Relaxed structures: SnSi3Ge4

In SnSi3Ge4, a fraction x of the Si atoms was replaced by Pb. Every composition used one cell of 8 atoms with 3 of these sites, and the atoms and the lattice relaxed.

SnSi3Ge4 (I-42m), relaxed in r2SCAN:
{"group": "I-42m", "cell": {"a": 5.686, "c": 11.347}, "sites": [["Ge", "8i", 0.2337, 0.2337, 0.8691], ["Si", "2a", 0, 0, 0], ["Si", "4d", 0, 0.5, 0.25], ["Sn", "2b", 0, 0, 0.5]]}

SnPbSi2Ge4 (I-4), relaxed in PBEsol:
{"group": "I-4", "cell": {"a": 5.874, "c": 11.632}, "sites": [["Ge", "8g", 0.211, 0.2549, 0.8769], ["Pb", "2c", 0, 0.5, 0.25], ["Si", "2a", 0, 0, 0], ["Si", "2d", 0, 0.5, 0.75], ["Sn", "2b", 0, 0, 0.5]]}

SnPb2SiGe4 (I-4), relaxed in PBEsol:
{"group": "I-4", "cell": {"a": 6.072, "c": 12.077}, "sites": [["Ge", "8g", 0.2223, 0.2678, 0.3687], ["Pb", "2a", 0, 0, 0], ["Pb", "2d", 0, 0.5, 0.75], ["Si", "2c", 0, 0.5, 0.25], ["Sn", "2b", 0, 0, 0.5]]}

SnPb3Ge4 (I-42m), relaxed in PBEsol:
{"group": "I-42m", "cell": {"a": 6.271, "c": 12.55}, "sites": [["Ge", "8i", 0.2448, 0.2448, 0.3769], ["Pb", "2a", 0, 0, 0], ["Pb", "4d", 0, 0.5, 0.25], ["Sn", "2b", 0, 0, 0.5]]}
